Computed properties of Ti3PdNi3P4 (Pm)

Ti3PdNi3P4 was derived from Zr3PdNi3As4 (Pm) by replacing As by P, then replacing Zr by Ti.

VASP relaxed the cell in r2SCAN, with PBE PAW potentials (P, Ti_sv, Ni, Pd), a 450 eV cutoff, Gaussian smearing of 0.1 eV. That geometry also served for the hybrid HSE06 (VASP). A copy was also relaxed with PBEsol (VASP).

Computing times, on virtual CPUs of a shared Intel Xeon server
Method | k-points | One run
r2SCAN (VASP) | 5×9×5 | not given
r2SCAN (GPAW) | 5×9×5 | 6.9 min on 8 CPUs
PBEsol (VASP) | 5×9×5 | not given
HSE06 (VASP) | 6×10×6 | not given
PBEsol+DMFT (w2dynamics) | 10×6×6 | not given
One run is the wall time to compute the 11-atom cell from scratch, at fixed geometry with those k-points, plus any analysis of its bands, orbitals and charges, which differs between methods. HSE06 (VASP) takes its exact exchange from every second k-point along each axis. DMFT's k-points and times are for primitive cells, which can have fewer atoms, and one run covers its bands and all the iterations of its loop.

The properties listed below are for a state with no moment on Ni. The formation energy's elemental references include orthorhombic P. HSE06 tends to make a metal's bands too wide and its moments too large, so a GGA is often nearer to measurement. The density of states is a broadened average over interpolated bands, and can be 20% or more from the value at the Fermi level itself.

Property | r2SCAN | HSE06 | PBEsol
Formation energy (eV/atom) | −0.983 | n/a | −1.002
Volume per atom (Å³) | 13.64 | n/a | 13.37
Density of states within 0.4 eV of E_F (states/eV per atom) | 0.42 | 0.22 | 0.46

It has no band gap in r2SCAN, and the states at the Fermi level are mainly Ti d and Ni d. It has none in HSE06 either. Dynamical mean-field theory (PBEsol+DMFT in w2dynamics; U = 8.5 eV and J = 0.93 eV on Ni d; U = 5.1 eV and J = 0.7 eV on Pd d; U = 3.7 eV and J = 0.57 eV on Ti d; a static U of 2 eV on P p) describes the paramagnet at 600 K. Such results depend on U and J, and some true Mott insulators stay metals. The paramagnet is a Fermi liquid. It has a mass enhancement of 1.2 and no large unscreened d moment.

At 0 K, the machine-learned potential SevenNet-l3i5 finds no imaginary vibration in a supercell of 22 atoms.

{"space_group": "Pm (No. 6)", "abc_angstrom": [6.09, 3.596, 6.852], "angles": [90, 91.04, 90], "sites": [["Ni", "1a", 0.6025, 0, 0.7701], ["Ni", "1a", 0.1264, 0, 0.3865], ["Ni", "1b", 0.3356, 0.5, 0.884], ["P", "1a", 0.731, 0, 0.4715], ["P", "1a", 0.2237, 0, 0.7007], ["P", "1b", 0.7143, 0.5, 0.9315], ["P", "1b", 0.2213, 0.5, 0.197], ["Ti", "1a", 0.0023, 0, 0.9889], ["Ti", "1a", 0.5037, 0, 0.1463], ["Ti", "1b", 0.4446, 0.5, 0.5118], ["Pd", "1b", 0.8328, 0.5, 0.272]]}